Relaxed structures: ZnSnO3

In ZnSnO3 at 5 GPa, every Zn atom was replaced by Mg, Cu or Cd. Each began in the structure of ZnSnO3, and the atoms and the lattice relaxed at 5 GPa within its symmetry.

ZnSnO3 (R32), at 5 GPa, relaxed in PBE (CP2K):
{"group": "R32", "cell": {"a": 5.321, "c": 14.284}, "sites": [["O", "9d", 0, 0.3049, 0], ["O", "9e", 0, 0.7049, 0.5], ["Sn", "6c", 0, 0, 0.3951], ["Zn", "6c", 0, 0, 0.1138]]}

MgSnO3 (R32), at 5 GPa, relaxed in PBEsol (our DFT code):
{"group": "R32", "cell": {"a": 5.209, "c": 14.022}, "sites": [["Mg", "6c", 0, 0, 0.107], ["O", "9d", 0, 0.3015, 0], ["O", "9e", 0, 0.7023, 0.5], ["Sn", "6c", 0, 0, 0.3973]]}

CuSnO3 (R32), at 5 GPa, spin-polarized, relaxed in PBEsol (our DFT code):
{"group": "R32", "cell": {"a": 5.186, "c": 14.092}, "sites": [["Cu", "6c", 0, 0, 0.1078], ["O", "9d", 0, 0.3014, 0], ["O", "9e", 0, 0.6992, 0.5], ["Sn", "6c", 0, 0, 0.3965]]}

CdSnO3 (R32), at 5 GPa, relaxed in PBEsol (our DFT code):
{"group": "R32", "cell": {"a": 5.524, "c": 14.171}, "sites": [["Cd", "6c", 0, 0, 0.1134], ["O", "9d", 0, 0.3294, 0], ["O", "9e", 0, 0.7272, 0.5], ["Sn", "6c", 0, 0, 0.3952]]}

CdSnO3 (R32), at 5 GPa, relaxed in PBE (CP2K):
{"group": "R32", "cell": {"a": 5.632, "c": 14.422}, "sites": [["Cd", "6c", 0, 0, 0.1148], ["O", "9d", 0, 0.3297, 0], ["O", "9e", 0, 0.7281, 0.5], ["Sn", "6c", 0, 0, 0.3946]]}
